Relaxed structures: ZrSiS

In ZrSiS, every S atom was replaced by O or Te. Each began in the structure of ZrSiS, and the atoms and the lattice relaxed within its symmetry.

ZrSiS (P4/nmm), relaxed in PBEsol (VASP):
{"group": "P4/nmm", "origin": 2, "cell": {"a": 3.519, "c": 8.038}, "sites": [["S", "2c", 0.25, 0.25, 0.3798], ["Si", "2a", 0.25, 0.75, 0], ["Zr", "2c", 0.25, 0.25, 0.7291]]}

ZrSiS (P4/nmm), relaxed in PBE (GPAW):
{"group": "P4/nmm", "origin": 2, "cell": {"a": 3.552, "c": 8.131}, "sites": [["S", "2c", 0.25, 0.25, 0.3782], ["Si", "2a", 0.25, 0.75, 0], ["Zr", "2c", 0.25, 0.25, 0.7305]]}

ZrSiO (P4/nmm), relaxed in PBEsol (VASP):
{"group": "P4/nmm", "origin": 2, "cell": {"a": 3.28, "c": 7.258}, "sites": [["O", "2c", 0.25, 0.25, 0.3886], ["Si", "2a", 0.25, 0.75, 0], ["Zr", "2c", 0.25, 0.25, 0.6898]]}

ZrSiTe (P4/nmm), relaxed in PBEsol (VASP):
{"group": "P4/nmm", "origin": 2, "cell": {"a": 3.694, "c": 9.164}, "sites": [["Si", "2a", 0.25, 0.75, 0], ["Te", "2c", 0.25, 0.25, 0.3663], ["Zr", "2c", 0.25, 0.25, 0.7698]]}
